Relaxed structures from a DFT study of Hf on Ge's site in GeSi (F-43m)

They can include metastable forms and reference structures, such as a clean host or a free molecule. Learned potentials proposed many of the starting structures, and made any amorphous part.

A periodic cell (Ge26HfSi27), relaxed in r2SCAN:
54
Lattice="-8.3202 0 8.3202 0 8.3202 8.3202 -8.3202 8.3202 0" pbc="T T T"
Ge -5.541 2.77 2.779
Ge -11.071 8.307 2.807
Si -4.177 4.212 4.143
Si -6.992 6.972 4.085
Si -9.699 9.755 4.157
Ge -2.793 2.813 5.528
Ge -5.558 5.63 5.486
Ge -8.328 8.343 5.536
Ge -11.053 5.505 5.587
Ge -13.835 8.307 5.57
Ge -5.508 11.069 5.566
Ge -8.246 2.709 5.739
Si -6.886 4.27 6.918
Si -9.698 6.96 6.944
Si -4.172 6.969 6.892
Si -6.925 9.704 6.939
Si -12.484 9.755 6.941
Si -9.705 12.478 6.935
Hf -1.217 7.157 7.102
Ge -5.561 2.833 8.305
Ge -8.297 5.595 8.344
Ge -11.105 8.343 8.314
Ge -5.505 8.351 8.344
Ge -8.311 11.09 8.333
Ge -10.902 2.706 8.398
Ge -11.189 13.822 8.408
Si -15.525 9.825 9.438
Si -12.558 6.975 9.651
Si -6.911 6.979 9.731
Si -9.703 9.703 9.719
Si -4.1 9.729 9.738
Si -6.927 12.482 9.715
Si -9.653 15.301 9.729
Si -9.725 4.272 9.754
Si -12.514 12.432 9.781
Ge -14.094 8.379 10.871
Ge -8.337 2.836 11.079
Ge -11.155 5.631 11.083
Ge -8.297 8.35 11.139
Ge -11.079 11.066 11.136
Ge -8.373 13.793 11.12
Ge -13.84 13.91 11.121
Si -12.614 9.674 12.351
Si -15.18 12.431 12.446
Si -9.748 6.967 12.469
Si -6.903 9.731 12.543
Si -12.427 15.243 12.535
Si -9.67 12.378 12.597
Ge -16.553 13.82 13.771
Ge -11.105 8.573 13.859
Si -12.362 12.377 15.291
Si -15.231 15.296 15.306
Si -9.004 9.63 15.96
Ge -13.839 13.791 16.591

A periodic cell (Ge26HfSi27, charge +2), relaxed in r2SCAN:
54
Lattice="-8.3202 0 8.3202 0 8.3202 8.3202 -8.3202 8.3202 0" pbc="T T T"
Ge -5.562 2.869 2.758
Ge -8.321 5.577 2.835
Ge -2.889 0.191 2.883
Si -4.16 4.222 4.159
Si -6.919 6.982 4.186
Si -9.683 9.777 4.215
Ge -5.431 0.187 5.427
Ge -2.756 2.871 5.559
Ge -11.062 5.554 5.577
Ge -5.565 5.556 5.561
Ge -8.321 8.346 5.566
Si -6.938 4.148 6.933
Si -4.19 6.983 6.913
Si -6.936 9.745 6.934
Si -9.687 6.952 6.952
Si -12.421 9.778 6.952
Si -9.676 12.552 6.96
Ge -11.038 2.725 8.316
Ge -5.601 2.724 8.316
Ge -8.318 5.53 8.317
Ge -13.807 5.578 8.322
Ge -2.833 5.582 8.313
Ge -11.073 8.346 8.318
Ge -5.568 8.345 8.318
Ge -8.321 11.131 8.318
Hf -8.317 15.896 8.326
Si -15.355 9.565 9.6
Si -9.701 4.149 9.7
Si -12.45 6.98 9.721
Si -6.953 6.951 9.687
Si -9.704 9.745 9.701
Si -4.219 9.779 9.678
Si -12.53 12.43 9.712
Si -6.964 12.55 9.677
Si -10.072 15.136 10.068
Ge -8.316 2.724 11.035
Ge -11.074 5.553 11.075
Ge -5.577 5.552 11.059
Ge -8.321 8.346 11.071
Ge -13.87 8.356 11.086
Ge -11.1 11.107 11.096
Si -9.723 6.982 12.45
Si -6.959 9.778 12.422
Si -15.245 12.432 12.428
Si -12.479 9.717 12.479
Si -9.716 12.43 12.53
Si -12.478 15.198 12.477
Ge -8.32 5.582 13.806
Ge -11.087 8.358 13.872
Ge -8.326 11.04 13.924
Ge -13.862 11.108 13.858
Si -14.892 15.142 14.893
Si -12.431 12.433 15.242
Si -9.599 9.559 15.368

A periodic cell (Ge26HfSi27, charge -2), relaxed in r2SCAN:
54
Lattice="-8.3202 0 8.3202 0 8.3202 8.3202 -8.3202 8.3202 0" pbc="T T T"
Ge -5.521 2.79 2.81
Ge -11.049 8.305 2.784
Si -6.952 6.977 4.103
Si -4.153 4.234 4.183
Si -9.717 9.766 4.172
Ge -5.551 5.638 5.529
Ge -8.322 8.346 5.538
Ge -2.763 2.841 5.585
Ge -11.06 5.515 5.575
Ge -13.85 8.28 5.579
Ge -8.289 2.706 5.692
Si -6.901 4.229 6.912
Si -9.694 6.957 6.949
Si -12.489 9.749 6.938
Si -6.925 9.718 6.948
Si -4.208 6.997 6.955
Si -9.643 12.541 6.95
Hf -1.261 7.074 7.051
Ge -5.625 2.753 8.317
Ge -8.304 5.565 8.345
Ge -11.105 8.341 8.325
Ge -8.294 11.117 8.345
Ge -10.957 2.71 8.358
Ge -5.523 8.362 8.366
Ge -11.207 13.873 8.453
Si -15.644 9.665 9.376
Si -9.746 4.241 9.749
Si -12.55 6.978 9.687
Si -6.915 6.968 9.734
Si -9.688 9.712 9.719
Si -4.111 9.748 9.748
Si -12.526 12.406 9.741
Si -6.907 12.507 9.736
Si -9.507 15.416 9.672
Ge -14.07 8.421 10.897
Ge -8.346 2.773 11.033
Ge -11.125 5.648 11.11
Ge -8.284 8.346 11.138
Ge -11.082 11.067 11.133
Ge -8.358 13.848 11.114
Ge -13.83 13.88 11.097
Si -12.556 9.636 12.387
Si -15.18 12.388 12.394
Si -9.672 6.967 12.479
Si -6.9 9.735 12.543
Si -12.431 15.255 12.508
Si -9.664 12.414 12.556
Ge -16.499 13.793 13.723
Ge -11.082 8.571 13.946
Ge -13.817 11.056 13.866
Si -12.401 12.41 15.286
Si -15.31 15.304 15.348
Si -9.094 9.626 15.873
Ge -13.849 13.835 16.591

A periodic cell (Ge26HfSi27, charge -2, atomic moments summing to 0.8 μB), relaxed in r2SCAN:
54
Lattice="-8.3202 0 8.3202 0 8.3202 8.3202 -8.3202 8.3202 0" pbc="T T T"
Ge -5.525 2.798 2.799
Ge -11.062 8.307 2.8
Si -6.959 6.964 4.104
Si -4.15 4.224 4.174
Si -9.709 9.76 4.167
Ge -5.529 5.642 5.535
Ge -8.321 8.34 5.539
Ge -2.764 2.828 5.564
Ge -11.06 5.509 5.581
Ge -13.83 8.308 5.574
Ge -8.281 2.716 5.701
Si -6.889 4.238 6.915
Si -9.693 6.95 6.949
Si -4.144 7.01 6.933
Si -6.914 9.707 6.948
Si -12.476 9.761 6.939
Si -9.686 12.468 6.983
Hf -1.251 7.081 7.067
Ge -5.609 2.764 8.319
Ge -8.299 5.569 8.347
Ge -11.102 8.339 8.323
Ge -8.287 11.095 8.348
Ge -10.947 2.715 8.358
Ge -5.498 8.352 8.357
Ge -11.165 13.809 8.441
Si -15.612 9.661 9.367
Si -12.546 6.967 9.678
Si -6.91 6.974 9.728
Si -9.691 9.711 9.723
Si -4.105 9.748 9.748
Si -6.915 12.505 9.725
Si -9.572 15.397 9.689
Si -9.735 4.237 9.753
Si -12.543 12.423 9.759
Ge -14.076 8.394 10.889
Ge -8.332 2.769 11.037
Ge -11.12 5.638 11.106
Ge -8.282 8.356 11.136
Ge -11.095 11.07 11.127
Ge -8.373 13.835 11.108
Ge -13.852 13.895 11.122
Si -12.587 9.649 12.37
Si -15.216 12.42 12.424
Si -9.722 7.018 12.474
Si -6.894 9.746 12.539
Si -12.435 15.248 12.522
Si -9.672 12.405 12.56
Ge -16.526 13.826 13.778
Ge -11.078 8.585 13.876
Ge -13.836 11.068 13.864
Si -12.404 12.404 15.287
Si -15.263 15.359 15.34
Si -9.108 9.603 15.862
Ge -13.855 13.832 16.584

A periodic cell (Ge26HfSi27, charge -4), relaxed in r2SCAN:
54
Lattice="-8.3202 0 8.3202 0 8.3202 8.3202 -8.3202 8.3202 0" pbc="T T T"
Hf -7.071 7.044 1.251
Si -4.189 4.203 4.133
Si -9.743 9.752 4.12
Si -6.972 6.971 4.157
Ge -2.787 2.808 5.533
Ge -5.572 5.597 5.523
Ge -8.358 8.334 5.51
Si -6.935 4.17 6.877
Si -9.723 6.949 6.918
Si -4.146 6.947 6.899
Si -6.96 9.709 6.917
Si -12.516 9.752 6.9
Si -9.729 12.541 6.913
Ge -5.621 2.755 8.314
Ge -8.341 5.523 8.299
Ge -11.13 8.333 8.286
Ge -5.54 8.325 8.311
Ge -8.357 11.11 8.285
Ge -2.752 5.613 8.354
Si -15.7 9.662 9.258
Si -9.663 15.727 9.279
Si -9.765 4.17 9.702
Si -6.953 6.933 9.691
Si -12.486 6.967 9.668
Si -9.723 9.71 9.685
Si -4.161 9.749 9.71
Si -6.946 12.444 9.672
Si -12.489 12.48 9.68
Ge -8.33 2.757 11.016
Ge -2.764 8.305 11.042
Ge -5.551 5.539 11.09
Ge -11.119 5.597 11.07
Ge -8.33 8.325 11.106
Ge -13.874 8.485 11.089
Ge -11.103 11.092 11.102
Ge -5.572 11.115 11.07
Ge -8.508 13.836 11.07
Si -9.742 6.946 12.5
Si -12.412 9.673 12.548
Si -6.928 9.75 12.484
Si -15.281 12.48 12.471
Si -12.485 15.274 12.475
Si -9.687 12.407 12.563
Ge -8.286 5.613 13.891
Ge -5.594 8.305 13.88
Ge -13.862 11.088 13.855
Ge -11.096 13.855 13.856
Ge -10.95 8.387 14.015
Ge -8.353 10.957 13.991
Si -12.394 12.405 15.263
Si -15.676 15.727 15.304
Si -9.225 9.247 15.748
Ge -13.877 13.826 16.459
Ge -10.97 10.953 16.605

A periodic cell (Ge26HfSi27, charge -4, atomic moments summing to 0.8 μB), relaxed in r2SCAN:
54
Lattice="-8.3202 0 8.3202 0 8.3202 8.3202 -8.3202 8.3202 0" pbc="T T T"
Ge -0.03 2.729 2.729
Ge -8.359 5.635 2.73
Ge -5.557 2.797 2.769
Ge -10.986 8.333 2.759
Si -6.905 6.954 4.141
Si -4.176 4.198 4.179
Si -9.717 9.769 4.211
Ge -8.293 8.335 5.55
Ge -2.785 2.817 5.586
Ge -11.051 5.54 5.565
Ge -5.549 5.587 5.574
Ge -8.308 2.74 5.656
Si -12.505 9.745 6.944
Si -6.885 4.17 6.961
Si -4.153 6.928 6.963
Si -9.673 6.956 6.96
Si -6.9 9.716 6.964
Si -9.728 12.518 6.954
Hf -1.269 7.059 7.09
Ge -10.973 2.731 8.349
Ge -11.1 8.34 8.329
Ge -8.312 11.123 8.321
Ge -8.299 5.541 8.356
Ge -5.499 8.318 8.356
Ge -13.998 10.945 8.389
Ge -11.095 13.824 8.523
Si -15.846 9.475 9.416
Si -12.546 6.988 9.703
Si -6.916 6.957 9.741
Si -9.694 9.735 9.723
Si -4.116 9.739 9.741
Si -12.543 12.41 9.691
Si -6.935 12.54 9.706
Si -9.195 15.828 9.664
Si -9.736 4.23 9.771
Ge -14.059 8.433 10.925
Ge -11.132 5.628 11.127
Ge -8.308 8.331 11.135
Ge -11.087 11.105 11.122
Ge -13.822 13.864 11.092
Si -12.54 9.664 12.4
Si -15.193 12.407 12.398
Si -9.703 6.974 12.517
Si -6.911 9.734 12.523
Si -9.65 12.485 12.502
Si -12.409 15.257 12.457
Ge -16.528 13.757 13.762
Ge -11.131 8.483 13.923
Ge -13.819 11.067 13.874
Ge -13.835 16.591 13.858
Si -12.406 12.444 15.282
Si -15.31 15.32 15.289
Si -9.163 9.658 15.796
Ge -13.863 13.867 16.574

A periodic cell (Ge26HfSi27, charge -3, atomic moments summing to 0.4 μB), relaxed in r2SCAN:
54
Lattice="-8.3202 0 8.3202 0 8.3202 8.3202 -8.3202 8.3202 0" pbc="T T T"
Hf -7.055 7.076 1.266
Si -4.196 4.216 4.127
Si -9.749 9.749 4.113
Si -6.988 6.97 4.168
Ge -2.808 2.803 5.513
Ge -5.566 5.608 5.522
Ge -8.365 8.346 5.509
Ge -8.331 2.656 5.673
Si -6.925 4.187 6.889
Si -9.725 6.957 6.913
Si -4.138 6.959 6.905
Si -12.523 9.748 6.896
Si -6.961 9.715 6.916
Si -9.742 12.527 6.898
Ge -5.625 2.752 8.308
Ge -8.342 5.537 8.298
Ge -2.777 5.576 8.345
Ge -11.124 8.347 8.278
Ge -5.548 8.33 8.305
Ge -8.364 11.116 8.28
Si -15.721 9.688 9.238
Si -9.661 15.562 9.385
Si -9.756 4.193 9.716
Si -6.954 6.941 9.688
Si -12.468 6.981 9.661
Si -9.72 9.714 9.687
Si -4.179 9.753 9.706
Si -12.503 12.46 9.685
Si -6.981 12.501 9.653
Ge -8.34 2.753 11.011
Ge -2.782 8.305 11.04
Ge -5.561 5.533 11.077
Ge -11.12 5.611 11.082
Ge -8.331 8.33 11.102
Ge -13.884 8.52 11.076
Ge -11.11 11.079 11.103
Ge -5.591 11.144 11.057
Ge -8.515 13.853 11.121
Si -9.734 6.963 12.511
Si -6.933 9.75 12.478
Si -15.277 12.457 12.45
Si -12.489 15.26 12.458
Si -12.404 9.662 12.558
Si -9.705 12.39 12.569
Ge -13.863 11.078 13.847
Ge -8.292 5.572 13.86
Ge -5.579 8.297 13.857
Ge -11.098 13.857 13.854
Ge -10.934 8.405 14.036
Si -12.391 12.392 15.243
Si -15.526 15.521 15.298
Si -9.245 9.374 15.748
Ge -13.815 13.846 16.468
Ge -10.982 10.984 16.637

A periodic cell (Ge26HfSi27, charge -3, atomic moments summing to 1.2 μB), relaxed in r2SCAN:
54
Lattice="-8.3202 0 8.3202 0 8.3202 8.3202 -8.3202 8.3202 0" pbc="T T T"
Hf -7.103 7.081 1.206
Ge -5.583 2.831 2.754
Si -4.186 4.221 4.138
Si -6.968 6.998 4.097
Si -9.743 9.751 4.112
Ge -2.797 2.808 5.526
Ge -5.58 5.622 5.502
Ge -8.359 8.342 5.499
Si -6.942 4.204 6.878
Si -9.729 6.968 6.912
Si -4.135 6.964 6.904
Si -12.527 9.747 6.901
Si -6.96 9.721 6.908
Si -9.721 12.522 6.918
Ge -5.635 2.769 8.306
Ge -8.346 5.554 8.298
Ge -2.79 5.555 8.343
Ge -11.133 8.345 8.285
Ge -5.549 8.337 8.296
Ge -8.33 11.126 8.31
Si -15.645 9.691 9.313
Si -9.714 15.39 9.594
Si -9.766 4.207 9.708
Si -12.532 7 9.676
Si -6.958 6.961 9.683
Si -9.728 9.725 9.685
Si -4.188 9.768 9.694
Si -12.519 12.457 9.682
Si -6.962 12.535 9.694
Ge -8.334 2.768 11.003
Ge -5.575 5.54 11.064
Ge -11.135 5.626 11.075
Ge -8.343 8.338 11.097
Ge -2.811 8.33 11.057
Ge -13.891 8.555 11.076
Ge -11.119 11.079 11.097
Ge -8.499 13.789 11.149
Si -15.277 12.452 12.437
Si -12.5 15.259 12.447
Si -9.729 6.97 12.519
Si -6.953 9.763 12.472
Si -12.403 9.659 12.553
Si -9.735 12.398 12.572
Ge -5.567 8.321 13.825
Ge -13.866 11.07 13.838
Ge -16.608 13.868 13.85
Ge -11.108 13.87 13.853
Ge -10.933 8.418 14.037
Ge -8.357 11.001 13.981
Si -12.383 12.385 15.219
Si -15.289 15.321 15.245
Si -9.308 9.47 15.689
Ge -13.777 13.77 16.488
Ge -10.992 11.003 16.622

A periodic cell (Ge26HfSi27, charge -1, atomic moments summing to 0.4 μB), relaxed in r2SCAN:
54
Lattice="-8.3202 0 8.3202 0 8.3202 8.3202 -8.3202 8.3202 0" pbc="T T T"
Ge -5.534 2.793 2.789
Ge -11.073 8.309 2.799
Si -6.976 6.98 4.088
Si -4.165 4.233 4.158
Si -9.71 9.764 4.159
Ge -2.775 2.836 5.549
Ge -5.548 5.649 5.506
Ge -8.328 8.348 5.534
Ge -11.059 5.51 5.582
Ge -13.84 8.305 5.569
Ge -8.27 2.713 5.711
Si -6.893 4.259 6.907
Si -9.699 6.962 6.943
Si -4.177 6.995 6.925
Si -6.928 9.715 6.941
Si -12.482 9.76 6.932
Si -9.682 12.518 6.946
Hf -1.233 7.103 7.082
Ge -5.592 2.801 8.301
Ge -8.302 5.585 8.34
Ge -11.107 8.347 8.316
Ge -8.304 11.111 8.336
Ge -10.932 2.711 8.373
Ge -5.514 8.361 8.353
Ge -11.213 13.835 8.428
Si -15.576 9.749 9.391
Si -9.737 4.261 9.749
Si -12.555 6.981 9.666
Si -6.914 6.977 9.729
Si -9.697 9.713 9.715
Si -4.109 9.746 9.74
Si -6.921 12.508 9.72
Si -9.621 15.338 9.703
Si -12.529 12.413 9.767
Ge -14.087 8.405 10.877
Ge -8.342 2.805 11.048
Ge -11.138 5.65 11.095
Ge -8.288 8.357 11.133
Ge -11.086 11.062 11.136
Ge -8.374 13.823 11.117
Ge -13.842 13.896 11.11
Si -12.588 9.644 12.369
Si -15.185 12.409 12.421
Si -9.71 6.984 12.472
Si -6.901 9.743 12.537
Si -12.434 15.248 12.523
Si -9.673 12.396 12.575
Ge -16.524 13.82 13.743
Ge -11.066 8.597 13.907
Ge -13.823 11.06 13.872
Si -12.386 12.395 15.287
Si -15.262 15.324 15.329
Si -9.059 9.625 15.906
Ge -13.844 13.821 16.586

A periodic cell (Ge26HfSi27, charge +1, atomic moments summing to 0.6 μB), relaxed in r2SCAN:
54
Lattice="-8.3202 0 8.3202 0 8.3202 8.3202 -8.3202 8.3202 0" pbc="T T T"
Ge -5.535 2.778 2.787
Ge -11.064 8.319 2.804
Si -6.99 6.968 4.089
Si -4.169 4.202 4.151
Si -9.693 9.754 4.162
Ge -2.787 2.81 5.533
Ge -5.554 5.628 5.483
Ge -8.326 8.342 5.538
Ge -11.051 5.509 5.59
Ge -13.838 8.32 5.578
Ge -5.513 11.071 5.562
Ge -8.246 2.719 5.739
Si -6.885 4.267 6.924
Si -9.698 6.958 6.944
Si -4.175 6.965 6.891
Si -6.928 9.704 6.936
Si -12.478 9.755 6.947
Si -9.703 12.481 6.938
Hf -1.265 7.191 7.058
Ge -5.553 2.841 8.307
Ge -8.296 5.603 8.344
Ge -11.104 8.343 8.316
Ge -5.507 8.358 8.341
Ge -8.312 11.092 8.333
Ge -5.515 13.786 8.279
Ge -10.902 2.714 8.396
Ge -11.184 13.825 8.411
Si -15.512 9.834 9.448
Si -12.555 6.97 9.651
Si -6.912 6.98 9.73
Si -9.706 9.702 9.716
Si -4.1 9.718 9.736
Si -6.925 12.467 9.717
Si -9.652 15.269 9.734
Si -9.718 4.267 9.754
Si -12.515 12.437 9.787
Ge -14.101 8.372 10.862
Ge -8.334 2.843 11.087
Ge -11.158 5.628 11.083
Ge -5.523 5.6 11.118
Ge -8.3 8.358 11.137
Ge -11.082 11.068 11.131
Ge -8.364 13.787 11.128
Si -12.637 9.68 12.329
Si -15.175 12.438 12.445
Si -9.753 6.964 12.466
Si -6.905 9.72 12.542
Si -12.426 15.235 12.536
Si -9.677 12.366 12.598
Ge -11.128 8.602 13.834
Ge -16.552 13.825 13.777
Si -12.362 12.367 15.283
Si -15.227 15.268 15.305
Si -8.974 9.611 15.987

A periodic cell (Ge26HfSi27), relaxed in r2SCAN:
54
Lattice="-8.3202 0 8.3202 0 8.3202 8.3202 -8.3202 8.3202 0" pbc="T T T"
Hf -7.795 7.745 0.482
Si -4.177 4.205 4.105
Si -6.944 6.986 4.098
Si -9.708 9.735 4.125
Ge -2.792 2.8 5.489
Ge -5.56 5.588 5.489
Ge -8.326 8.346 5.51
Si -6.929 4.189 6.878
Si -9.697 6.95 6.905
Si -4.155 6.963 6.876
Si -12.477 9.734 6.892
Si -6.921 9.721 6.9
Si -9.715 12.487 6.887
Ge -5.508 2.839 8.263
Ge -2.848 5.494 8.252
Ge -8.311 5.555 8.29
Ge -11.091 8.346 8.275
Ge -5.537 8.327 8.286
Ge -8.325 11.103 8.271
Si -6.956 12.524 9.644
Si -9.724 4.192 9.674
Si -6.92 6.944 9.675
Si -12.504 6.987 9.656
Si -9.694 9.719 9.675
Si -4.165 9.745 9.667
Si -15.225 9.923 9.698
Si -12.469 12.463 9.694
Si -9.958 15.193 9.73
Ge -11.114 5.59 11.043
Ge -5.564 11.135 11.04
Ge -8.338 2.841 11.093
Ge -5.536 5.545 11.062
Ge -8.308 8.325 11.062
Ge -13.845 8.427 11.074
Ge -2.833 8.361 11.111
Ge -11.064 11.091 11.083
Ge -8.371 13.874 11.071
Si -9.722 6.965 12.445
Si -6.936 9.744 12.439
Si -15.227 12.465 12.45
Si -12.396 9.706 12.518
Si -9.667 12.426 12.516
Si -12.455 15.235 12.463
Ge -8.349 5.491 13.752
Ge -5.49 8.357 13.766
Ge -13.833 11.092 13.849
Ge -10.972 8.36 13.948
Ge -8.311 11.001 13.942
Ge -11.062 13.846 13.854
Si -15.189 15.188 14.96
Si -12.4 12.425 15.249
Si -9.399 9.46 15.528
Ge -13.847 13.871 16.549
Ge -10.98 11.001 16.614

A periodic cell (Ge63HfSi64, charge +2), relaxed in r2SCAN:
128
Lattice="-11.0936 0 11.0936 0 11.0936 11.0936 -11.0936 11.0936 0" pbc="T T T"
Ge -2.774 5.526 2.77
Ge -5.548 8.298 2.772
Ge -8.302 11.08 2.791
Ge -11.099 13.869 2.798
Si -4.162 4.136 4.16
Si -6.935 6.905 4.159
Si -9.709 9.682 4.164
Si -12.482 12.455 4.169
Ge -5.548 5.527 5.547
Ge -8.322 8.298 5.546
Ge -2.775 8.295 5.543
Ge -5.544 11.069 5.549
Ge -8.321 13.841 5.544
Ge -13.866 13.852 5.548
Ge -11.094 16.616 5.54
Ge -11.096 11.074 5.55
Si -6.934 4.136 6.933
Si -9.708 6.907 6.936
Si -4.161 6.904 6.933
Si -12.483 9.679 6.937
Si -6.935 9.675 6.932
Si -9.707 12.45 6.935
Si -15.253 12.46 6.932
Si -12.479 15.227 6.933
Ge -8.324 5.527 8.321
Ge -11.095 8.302 8.322
Ge -5.551 8.296 8.319
Ge -13.869 11.079 8.319
Ge -8.319 11.072 8.319
Ge -2.788 11.071 8.306
Ge -11.094 13.849 8.318
Ge -5.542 13.841 8.322
Ge -16.637 13.852 8.319
Ge -13.869 16.616 8.318
Ge -8.316 16.609 8.316
Ge -11.1 19.351 8.275
Si -9.709 4.135 9.705
Si -12.48 6.905 9.708
Si -6.938 6.905 9.707
Si -15.25 9.679 9.705
Si -9.709 9.68 9.708
Si -4.169 9.678 9.704
Si -6.935 12.449 9.707
Si -18.016 12.456 9.703
Si -12.482 12.455 9.706
Si -15.254 15.228 9.707
Si -9.709 15.223 9.707
Si -12.482 17.991 9.705
Ge -11.094 5.526 11.094
Ge -13.865 8.303 11.093
Ge -8.322 8.302 11.093
Ge -16.637 11.075 11.092
Ge -11.094 11.08 11.093
Ge -5.549 11.074 11.095
Ge -13.869 13.849 11.094
Ge -8.319 13.848 11.092
Ge -19.386 13.872 11.084
Ge -2.789 13.857 11.099
Ge -16.647 16.618 11.093
Ge -11.094 16.62 11.093
Ge -5.538 16.614 11.094
Ge -13.913 19.352 11.086
Ge -8.283 19.359 11.093
Hf -11.061 22.008 11.126
Si -12.482 4.134 12.48
Si -15.252 6.907 12.479
Si -9.707 6.905 12.479
Si -18.023 9.682 12.479
Si -12.479 9.681 12.479
Si -6.938 9.68 12.481
Si -15.252 12.45 12.48
Si -9.707 12.455 12.48
Si -4.172 12.457 12.484
Si -20.729 12.554 12.546
Si -18.016 15.234 12.478
Si -12.48 15.224 12.479
Si -6.936 15.229 12.478
Si -15.278 17.971 12.487
Si -9.708 17.996 12.48
Si -12.649 20.652 12.63
Ge -11.095 8.3 13.865
Ge -13.868 11.072 13.868
Ge -8.321 11.078 13.867
Ge -16.643 13.842 13.866
Ge -11.095 13.849 13.868
Ge -5.552 13.854 13.867
Ge -19.417 16.616 13.864
Ge -13.872 16.609 13.871
Ge -8.321 16.62 13.866
Ge -16.649 19.391 13.866
Ge -11.096 19.359 13.905
Ge -13.925 22.184 13.924
Si -12.481 6.904 15.25
Si -9.707 9.679 15.249
Si -15.255 9.675 15.252
Si -18.015 12.444 15.266
Si -12.48 12.449 15.252
Si -6.936 12.46 15.253
Si -20.802 15.232 15.264
Si -15.257 15.214 15.259
Si -9.709 15.229 15.252
Si -18.03 17.991 15.25
Si -12.487 17.971 15.277
Si -15.282 20.762 15.281
Ge -11.093 11.073 16.638
Ge -13.866 13.841 16.645
Ge -8.322 13.853 16.638
Ge -16.641 16.618 16.641
Ge -19.415 19.39 16.632
Ge -13.867 19.39 16.648
Ge -16.641 22.177 16.64
Ge -11.094 16.614 16.65
Si -12.482 9.677 18.018
Si -15.259 12.443 18.022
Si -9.705 12.456 18.017
Si -18.022 15.214 18.024
Si -12.477 15.224 18.024
Si -20.794 17.971 18.002
Si -15.25 17.989 18.031
Si -18 20.761 17.999
Ge -11.091 13.855 19.4
Ge -13.862 16.613 19.418
Ge -16.633 19.39 19.414
Ge -19.357 22.184 19.356
Si -20.65 20.653 20.632
Si -12.526 12.507 20.759
Si -15.257 15.225 20.804
Si -18.004 17.971 20.794

A periodic cell (Ge63HfSi64), relaxed in r2SCAN:
128
Lattice="-11.0936 0 11.0936 0 11.0936 11.0936 -11.0936 11.0936 0" pbc="T T T"
Ge -5.523 5.523 -0.001
Hf -10.617 10.624 0.482
Ge -2.861 0.027 2.847
Ge -0.03 2.858 2.848
Si -9.734 9.732 4.134
Si -4.17 4.169 4.155
Si -6.945 6.946 4.151
Si -12.49 12.487 4.171
Ge -5.551 0.007 5.547
Ge -2.785 2.784 5.549
Ge -5.558 5.556 5.539
Ge -0.009 5.551 5.547
Ge -8.339 8.338 5.522
Ge -11.097 5.523 5.574
Ge -13.872 8.314 5.562
Ge -11.104 11.103 5.552
Ge -5.523 11.097 5.575
Ge -8.313 13.87 5.563
Si -6.94 4.168 6.926
Si -9.711 6.946 6.922
Si -4.17 6.939 6.926
Si -12.483 9.706 6.939
Si -6.947 9.711 6.922
Si -15.258 12.484 6.933
Si -9.708 12.481 6.939
Si -12.485 15.256 6.933
Ge -8.251 0.027 8.237
Ge -0.029 8.251 8.238
Ge -5.549 2.783 8.313
Ge -13.851 5.518 8.34
Ge -2.784 5.548 8.312
Ge -8.326 5.561 8.309
Ge -16.629 8.314 8.318
Ge -11.095 8.321 8.324
Ge -5.563 8.324 8.308
Ge -13.871 11.098 8.32
Ge -8.322 11.095 8.325
Ge -11.1 13.87 8.32
Ge -5.516 13.85 8.341
Ge -8.314 16.628 8.319
Ge -11.098 2.68 8.416
Ge -2.68 11.094 8.417
Si -9.707 4.169 9.693
Si -12.476 6.928 9.714
Si -6.939 6.936 9.703
Si -15.252 9.706 9.708
Si -9.707 9.707 9.71
Si -4.172 9.705 9.692
Si -18.02 12.485 9.701
Si -12.482 12.481 9.708
Si -6.929 12.476 9.713
Si -15.257 15.256 9.704
Si -9.708 15.251 9.708
Si -12.489 18.02 9.7
Ge -8.249 2.858 11.067
Ge -11.088 5.545 11.101
Ge -5.55 5.55 11.088
Ge -13.866 8.321 11.095
Ge -8.32 8.321 11.096
Ge -2.858 8.251 11.069
Ge -16.639 11.102 11.088
Ge -11.096 11.095 11.096
Ge -5.544 11.089 11.1
Ge -2.68 13.773 11.091
Ge -13.87 13.87 11.091
Ge -8.321 13.866 11.095
Ge -11.104 16.64 11.087
Si -12.496 4.169 12.482
Si -15.267 6.946 12.478
Si -9.705 6.934 12.484
Si -18.058 9.73 12.456
Si -12.48 9.706 12.483
Si -6.934 9.706 12.484
Si -15.25 12.482 12.483
Si -9.707 12.48 12.482
Si -4.17 12.496 12.483
Si -20.748 12.747 12.537
Si -17.991 15.282 12.493
Si -12.482 15.251 12.482
Si -6.946 15.267 12.478
Si -15.282 17.991 12.494
Si -9.732 18.057 12.457
Si -12.744 20.754 12.531
Ge -13.881 5.561 13.863
Ge -16.668 8.338 13.852
Ge -11.093 8.321 13.87
Ge -13.866 11.095 13.869
Ge -8.321 11.094 13.869
Ge -19.428 11.151 13.857
Ge -16.628 13.87 13.878
Ge -11.095 13.867 13.868
Ge -5.562 13.881 13.864
Ge -19.411 16.643 13.873
Ge -13.871 16.628 13.877
Ge -8.337 16.669 13.852
Ge -16.645 19.41 13.873
Ge -11.153 19.429 13.855
Si -15.268 9.711 15.243
Si -9.712 15.268 15.243
Si -12.486 6.936 15.251
Si -9.706 9.706 15.256
Si -18.008 12.488 15.276
Si -12.476 12.476 15.261
Si -6.937 12.485 15.252
Si -15.237 15.236 15.283
Si -20.79 15.282 15.293
Si -18.021 18.019 15.262
Si -12.489 18.008 15.275
Si -15.285 20.789 15.292
Ge -13.882 8.324 16.626
Ge -11.09 11.089 16.646
Ge -8.325 13.882 16.627
Ge -19.411 19.41 16.638
Ge -13.85 13.849 16.675
Ge -16.633 16.632 16.651
Si -12.499 9.705 18.017
Si -9.706 12.497 18.018
Si -18.001 15.237 18.047
Si -20.789 17.992 18.001
Si -15.239 18.001 18.045
Si -17.993 20.789 18
Si -15.198 12.449 18.086
Si -12.451 15.199 18.085
Si -20.757 20.757 20.541
Si -15.199 15.199 20.833
Si -18.008 18.008 20.793
Si -12.237 12.234 21.044
Ge -19.43 19.428 22.129
